Relaxed structures from a DFT study of Se on N's site in Si3N4 (P63/m)

They can include metastable forms and reference structures, such as a clean host or a free molecule. Learned potentials proposed many of the starting structures, and made any amorphous part.

A periodic cell (N47SeSi36, charge +2, net moment 1 μB), relaxed in DD-RSH-CAM:
84
Lattice="3.8028 -6.5866 5.8122 -7.6055 0 5.8122 -3.8028 -6.5866 -5.8122" pbc="T T T"
N -2.801 -8.778 -2.168
Si -1.423 -7.745 -2.151
N -6.241 -6.409 -2.172
N -2.395 -4.546 -2.227
N -1.015 -11.176 -0.76
Si -3.671 -9.284 -0.756
N -1.565 -6.706 -0.759
Si -1.597 -4.97 -0.753
N -4.804 -4.418 -0.76
N -1.377 -1.953 -0.76
N -5.228 -8.574 -0.742
N -8.975 -6.828 -0.742
Si -6.201 -5.457 -0.735
Si -0.216 -11.029 0.718
Se 0.004 -8.785 0.706
N -2.956 -8.718 0.718
Si -6.024 -8.109 0.728
Si -8.979 -7.75 0.728
Si -1.836 -7.473 0.718
N -6.165 -6.388 0.723
N -2.422 -4.565 0.713
Si -4.022 -3.901 0.703
N -3.802 -2.196 0.656
Si -2.215 -1.534 0.703
N -7.605 -8.782 0.765
Si -2.496 -12.079 2.189
Si -5.416 -11.675 2.167
N -1.015 -11.175 2.192
N -3.828 -10.995 2.169
Si -3.658 -9.291 2.194
N -5.226 -8.569 2.21
N -8.98 -6.829 2.209
N -1.564 -6.707 2.192
Si -6.193 -5.441 2.167
Si 1.39 -5.359 2.194
Si -9.138 -5.11 2.194
Si -1.605 -4.972 2.189
N -7.577 -4.406 2.169
N -4.809 -4.408 2.161
N -0.001 -4.361 2.169
Si -7.304 -2.711 2.189
Si 0.204 -2.645 2.167
N -1.382 -1.963 2.161
N 0 -8.783 3.46
N -6.208 -11.212 3.644
Si -0.207 -10.528 3.592
N -2.739 -8.826 3.586
Si 1.616 -8.09 3.592
Si -1.407 -7.73 3.592
N -6.198 -6.358 3.644
N 1.334 -6.389 3.585
N -2.427 -4.563 3.64
Si -4.013 -3.888 3.615
N -6.54 -2.203 3.64
N -3.802 -2.196 3.581
Si -2.23 -1.533 3.615
Si -5.163 -1.166 3.615
Si -7.792 -10.533 3.661
Si -5.995 -8.069 3.661
N -7.605 -8.782 3.825
Si -5.335 -11.711 5.056
N -3.776 -10.997 5.08
Si -3.505 -9.306 5.059
N -5.024 -8.467 5.053
N -1.423 -6.804 5.052
Si 1.301 -5.486 5.059
Si -6.203 -5.352 5.056
Si -1.624 -5.074 5.077
N -7.602 -4.36 5.08
N -4.809 -4.359 5.07
N -0.028 -4.406 5.08
Si -7.384 -2.644 5.077
N -6.183 -11.375 6.53
N -2.742 -8.793 6.525
Si -5.551 -7.847 6.53
Si -1.367 -7.739 6.515
N 1.364 -6.403 6.525
N -6.069 -6.253 6.53
N -2.447 -4.639 6.535
Si -4.009 -3.901 6.54
N -6.596 -2.147 6.536
N -5.025 -8.466 8.005
N -1.413 -6.804 7.973
N -4.806 -4.363 8.021

A periodic cell (N47SeSi36, charge +1), relaxed in DD-RSH-CAM:
84
Lattice="3.8028 -6.5866 5.8122 -7.6055 0 5.8122 -3.8028 -6.5866 -5.8122" pbc="T T T"
N -2.793 -8.778 -2.163
N -6.247 -6.408 -2.16
N -2.398 -4.54 -2.216
N -1.013 -11.168 -0.759
N -1.561 -6.709 -0.759
Si -3.656 -9.278 -0.746
N -5.217 -8.567 -0.735
N -8.984 -6.82 -0.735
Si -6.207 -5.454 -0.722
Si -1.6 -4.98 -0.747
N -4.805 -4.43 -0.737
N -1.364 -1.946 -0.737
Si -0.219 -10.955 0.726
N -7.605 -8.781 0.735
Se 0 -8.78 0.741
N -2.94 -8.719 0.723
Si -6.022 -8.112 0.734
Si -8.976 -7.745 0.734
Si -1.773 -7.503 0.726
N -6.177 -6.389 0.734
N -2.42 -4.564 0.723
Si -4.021 -3.901 0.719
N -3.802 -2.195 0.712
Si -2.214 -1.532 0.719
Si -2.485 -12.072 2.199
Si -5.413 -11.665 2.18
N -1.011 -11.172 2.211
N -3.823 -10.991 2.179
Si -3.643 -9.283 2.197
N -5.208 -8.561 2.205
N -8.994 -6.815 2.205
N -1.565 -6.71 2.211
Si -6.202 -5.441 2.179
Si 1.388 -5.375 2.197
Si -9.151 -5.099 2.197
Si -1.607 -4.983 2.199
N -7.581 -4.401 2.179
N -4.81 -4.416 2.175
N -0.001 -4.365 2.179
Si -7.314 -2.702 2.199
Si 0.21 -2.651 2.179
N -1.375 -1.957 2.175
N -6.211 -11.201 3.649
Si -0.211 -10.505 3.619
N -2.733 -8.825 3.596
N 0.001 -8.781 3.636
Si 1.6 -8.103 3.619
Si -1.387 -7.735 3.619
N -6.205 -6.364 3.649
N 1.33 -6.393 3.596
Si -4.014 -3.89 3.627
N -3.802 -2.194 3.597
Si -2.228 -1.531 3.627
Si -5.164 -1.163 3.627
Si -7.798 -10.508 3.652
N -7.605 -8.781 3.667
Si -6.012 -8.086 3.652
Si -9.004 -7.75 3.652
N -2.425 -4.556 3.652
N -6.536 -2.206 3.652
Si -5.346 -11.699 5.066
N -3.78 -10.992 5.088
Si -3.513 -9.296 5.065
N -5.03 -8.466 5.053
N -1.434 -6.794 5.075
Si 1.312 -5.481 5.065
Si -6.207 -5.366 5.066
Si -1.619 -5.068 5.09
N -7.602 -4.364 5.088
N -4.81 -4.37 5.077
N -0.023 -4.402 5.089
Si -7.382 -2.648 5.09
N -6.188 -11.357 6.535
N -2.742 -8.794 6.535
Si -5.612 -7.886 6.538
Si -1.367 -7.738 6.531
N 1.362 -6.4 6.535
N -6.081 -6.266 6.535
N -2.443 -4.626 6.547
Si -4.014 -3.9 6.546
N -6.587 -2.155 6.547
N -5.029 -8.462 8.023
N -1.419 -6.798 7.987
N -4.81 -4.381 8.017

A periodic cell (N47SeSi36, net moment 1 μB), relaxed in DD-RSH-CAM:
84
Lattice="3.8028 -6.5866 5.8122 -7.6055 0 5.8122 -3.8028 -6.5866 -5.8122" pbc="T T T"
N -2.785 -8.801 -2.154
N -6.214 -6.415 -2.163
N -2.373 -4.49 -2.229
Si -1.408 -7.745 -2.118
N -0.989 -11.153 -0.753
N -1.642 -6.679 -0.769
Si -1.574 -4.965 -0.77
Si -3.643 -9.321 -0.737
N -5.201 -8.58 -0.735
N -8.983 -6.823 -0.731
Si -6.19 -5.461 -0.722
N -4.783 -4.442 -0.736
N -1.352 -1.962 -0.739
Si -0.185 -10.797 0.726
N -7.591 -8.782 0.731
N -2.927 -8.795 0.725
Se -0.161 -8.639 0.738
Si -6.001 -8.119 0.736
Si -8.965 -7.744 0.746
Si -2.463 -7.119 0.725
N -6.182 -6.396 0.736
N -2.375 -4.535 0.725
Si -4 -3.913 0.72
N -3.79 -2.204 0.716
Si -2.199 -1.546 0.718
Si -2.441 -12.078 2.191
Si -5.402 -11.683 2.181
N -0.985 -11.158 2.204
N -3.807 -11.028 2.183
Si -3.636 -9.324 2.191
N -5.2 -8.581 2.209
N -9.003 -6.816 2.219
N -1.647 -6.685 2.222
Si -6.187 -5.449 2.183
Si 1.422 -5.4 2.188
Si -9.148 -5.093 2.188
Si -1.576 -4.973 2.22
N -7.565 -4.411 2.181
N -4.785 -4.427 2.179
N 0.032 -4.381 2.182
Si -7.321 -2.706 2.193
Si 0.231 -2.665 2.185
N -1.357 -1.972 2.176
N -6.2 -11.207 3.645
Si -0.202 -10.494 3.613
N -7.605 -8.778 3.649
N -2.738 -8.847 3.594
Si 1.603 -8.123 3.611
Si -1.406 -7.739 3.577
N 1.369 -6.404 3.598
Si -3.995 -3.885 3.63
N -6.532 -2.209 3.647
N -3.793 -2.189 3.596
Si -2.209 -1.54 3.628
Si -5.161 -1.166 3.627
Si -7.791 -10.502 3.655
N -0.004 -8.774 3.651
Si -6.009 -8.103 3.658
N -6.181 -6.375 3.65
N -2.394 -4.514 3.669
Si -5.342 -11.696 5.072
N -3.765 -11.005 5.085
Si -3.52 -9.301 5.065
N -5.048 -8.505 5.058
N -1.447 -6.812 5.062
Si 1.359 -5.49 5.069
Si -6.176 -5.388 5.076
Si -1.605 -5.087 5.092
N -7.571 -4.375 5.084
N -4.79 -4.371 5.076
N -0.005 -4.44 5.087
Si -7.366 -2.658 5.089
N -6.173 -11.329 6.532
N -2.733 -8.812 6.532
Si -5.726 -7.969 6.537
Si -1.365 -7.753 6.519
N 1.386 -6.417 6.535
N -6.031 -6.284 6.534
N -2.425 -4.632 6.549
Si -3.994 -3.903 6.547
N -6.572 -2.165 6.548
N -5.043 -8.497 8.015
N -1.421 -6.814 7.981
N -4.791 -4.383 8.014

A periodic cell (N47SeSi36, charge -1), relaxed in DD-RSH-CAM:
84
Lattice="3.8028 -6.5866 5.8122 -7.6055 0 5.8122 -3.8028 -6.5866 -5.8122" pbc="T T T"
N -6.203 -6.417 -2.159
N -2.365 -4.476 -2.225
N -2.78 -8.815 -2.15
Si -1.42 -7.729 -2.085
N -0.979 -11.152 -0.751
N -1.669 -6.679 -0.755
Si -1.568 -4.987 -0.758
Si -3.625 -9.335 -0.72
N -5.196 -8.598 -0.734
N -8.987 -6.825 -0.73
Si -6.185 -5.46 -0.718
N -4.785 -4.43 -0.735
N -1.341 -1.955 -0.742
Si -0.179 -10.761 0.728
N -7.577 -8.78 0.73
N -2.899 -8.834 0.727
Se -0.195 -8.611 0.736
Si -5.979 -8.108 0.737
Si -2.805 -7.01 0.728
N -6.239 -6.393 0.737
N -2.325 -4.448 0.725
Si -3.98 -3.929 0.72
N -3.791 -2.206 0.717
Si -2.195 -1.56 0.719
Si -8.955 -7.745 0.754
Si -2.427 -12.083 2.192
Si -5.396 -11.688 2.181
N -0.975 -11.158 2.206
N -3.801 -11.045 2.191
Si -3.62 -9.337 2.175
N -5.2 -8.603 2.211
N -9.011 -6.817 2.225
N -1.668 -6.686 2.208
Si -6.181 -5.449 2.18
Si -9.149 -5.093 2.195
Si -1.568 -4.996 2.208
N -7.562 -4.412 2.185
N -4.788 -4.413 2.179
N 0.043 -4.389 2.183
Si -7.321 -2.708 2.191
Si 0.239 -2.673 2.191
N -1.344 -1.963 2.18
Si -1.416 -7.725 3.544
N -6.2 -11.21 3.645
Si -0.196 -10.487 3.617
N -2.738 -8.853 3.59
N -7.606 -8.772 3.648
Si 1.605 -8.127 3.61
N -6.163 -6.378 3.646
N 1.39 -6.405 3.597
Si -3.984 -3.885 3.626
N -6.531 -2.209 3.646
N -3.786 -2.186 3.597
Si -2.196 -1.544 3.633
Si -5.159 -1.168 3.627
Si -7.789 -10.494 3.655
N -0.004 -8.767 3.651
Si -6.007 -8.11 3.653
N -2.385 -4.507 3.664
Si -5.341 -11.696 5.075
N -3.764 -11.005 5.082
Si -3.519 -9.301 5.058
N -5.052 -8.515 5.057
N -1.452 -6.818 5.057
Si 1.371 -5.495 5.071
Si -6.167 -5.393 5.075
Si -1.6 -5.093 5.084
N 0.001 -4.457 5.081
N -7.56 -4.382 5.079
N -4.78 -4.37 5.074
Si -7.363 -2.666 5.091
N -6.17 -11.322 6.533
N -2.738 -8.811 6.53
Si -5.749 -7.988 6.535
Si -1.364 -7.759 6.511
N 1.396 -6.425 6.536
N -6.01 -6.289 6.531
N -2.418 -4.638 6.547
Si -3.983 -3.9 6.545
N -6.563 -2.172 6.549
N -5.045 -8.504 8.012
N -1.423 -6.82 7.979
Si -6.175 -5.405 7.996
N -4.782 -4.384 8.011
